Relaxed structures: Mg3Ga2Si3N8

One point defect at a time was put into Mg3Ga2Si3N8: Mg vacancy (site 2 of 2); Ga vacancy (site 1 of 2); Mg-on-Ga antisite (site 2 of 2). The perfect cell has 32 atoms. Its lattice was held, and the atoms relaxed.

A neutral Mg vacancy (site 2 of 2) in Mg3Ga2Si3N8 (P-4), 32-atom cell, spin-polarized, relaxed in r2SCAN:
{"group": "I-4", "cell": {"a": 6.382, "c": 16.955}, "sites": [["Ga", "2a", 0, 0, 0], ["Ga", "2b", 0, 0, 0.5], ["Ga", "4e", 0, 0, 0.2456], ["Mg", "2d", 0, 0.5, 0.75], ["Mg", "8g", 0.2482, 0.7496, 0.1247], ["N", "8g", 0.0271, 0.2739, 0.5545], ["N", "8g", 0.0282, 0.7592, 0.8211], ["N", "8g", 0.029, 0.7927, 0.3265], ["N", "8g", 0.031, 0.2688, 0.059], ["Si", "4f", 0, 0.5, 0.0027], ["Si", "8g", 0.2427, 0.2547, 0.6217]]}

A neutral Mg vacancy (site 2 of 2) in Mg3Ga2Si3N8 (P-4), 32-atom cell, spin-polarized, relaxed in PBEsol:
{"group": "I-4", "cell": {"a": 6.394, "c": 16.951}, "sites": [["Ga", "2a", 0, 0, 0], ["Ga", "2b", 0, 0, 0.5], ["Ga", "4e", 0, 0, 0.2456], ["Mg", "2d", 0, 0.5, 0.75], ["Mg", "8g", 0.2483, 0.7496, 0.1245], ["N", "8g", 0.0268, 0.2736, 0.5545], ["N", "8g", 0.0277, 0.7593, 0.8209], ["N", "8g", 0.0288, 0.7933, 0.3265], ["N", "8g", 0.0309, 0.2683, 0.059], ["Si", "4f", 0, 0.5, 0.0028], ["Si", "8g", 0.2426, 0.2547, 0.6217]]}

A neutral Ga vacancy (site 1 of 2) in Mg3Ga2Si3N8 (P-4), 32-atom cell, spin-polarized, relaxed in r2SCAN:
{"group": "I-4", "cell": {"a": 6.382, "c": 16.955}, "sites": [["Ga", "2b", 0, 0, 0.5], ["Ga", "4e", 0, 0, 0.2471], ["Mg", "4f", 0, 0.5, 0.5018], ["Mg", "8g", 0.2443, 0.7465, 0.8742], ["N", "8g", 0.0258, 0.266, 0.3055], ["N", "8g", 0.027, 0.7386, 0.0783], ["N", "8g", 0.0286, 0.7626, 0.5703], ["N", "8g", 0.0315, 0.2727, 0.8074], ["Si", "2c", 0, 0.5, 0.25], ["Si", "2d", 0, 0.5, 0.75], ["Si", "8g", 0.2441, 0.7545, 0.6286]]}

A neutral Ga vacancy (site 1 of 2) in Mg3Ga2Si3N8 (P-4), 32-atom cell, spin-polarized, relaxed in PBEsol:
{"group": "I-4", "cell": {"a": 6.394, "c": 16.951}, "sites": [["Ga", "2b", 0, 0, 0.5], ["Ga", "4e", 0, 0, 0.2467], ["Mg", "4f", 0, 0.5, 0.5016], ["Mg", "8g", 0.2443, 0.7467, 0.8742], ["N", "8g", 0.0253, 0.2652, 0.3052], ["N", "8g", 0.0269, 0.7384, 0.0783], ["N", "8g", 0.0283, 0.7627, 0.5702], ["N", "8g", 0.0316, 0.2726, 0.8075], ["Si", "2c", 0, 0.5, 0.25], ["Si", "2d", 0, 0.5, 0.75], ["Si", "8g", 0.2443, 0.7552, 0.6286]]}

A neutral Mg-on-Ga antisite (site 2 of 2) in Mg3Ga2Si3N8 (P-4), 32-atom cell, spin-polarized, relaxed in r2SCAN:
{"group": "I-4", "cell": {"a": 6.382, "c": 16.955}, "sites": [["Ga", "2b", 0, 0, 0.5], ["Ga", "4e", 0, 0, 0.2482], ["Mg", "2a", 0, 0, 0], ["Mg", "2c", 0, 0.5, 0.25], ["Mg", "2d", 0, 0.5, 0.75], ["Mg", "8g", 0.2486, 0.7498, 0.122], ["N", "8g", 0.0287, 0.7657, 0.3192], ["N", "8g", 0.0292, 0.2699, 0.5571], ["N", "8g", 0.03, 0.7613, 0.8211], ["N", "8g", 0.031, 0.2782, 0.0595], ["Si", "4f", 0, 0.5, 0.0023], ["Si", "8g", 0.2479, 0.7487, 0.3782]]}

A neutral Mg-on-Ga antisite (site 2 of 2) in Mg3Ga2Si3N8 (P-4), 32-atom cell, spin-polarized, relaxed in PBEsol:
{"group": "I-4", "cell": {"a": 6.394, "c": 16.951}, "sites": [["Ga", "2b", 0, 0, 0.5], ["Ga", "4e", 0, 0, 0.2482], ["Mg", "2a", 0, 0, 0], ["Mg", "2c", 0, 0.5, 0.25], ["Mg", "2d", 0, 0.5, 0.75], ["Mg", "8g", 0.2487, 0.7494, 0.1221], ["N", "8g", 0.0286, 0.7656, 0.319], ["N", "8g", 0.0291, 0.2695, 0.5571], ["N", "8g", 0.0296, 0.7614, 0.821], ["N", "8g", 0.0307, 0.278, 0.0595], ["Si", "4f", 0, 0.5, 0.0022], ["Si", "8g", 0.2477, 0.7487, 0.3782]]}
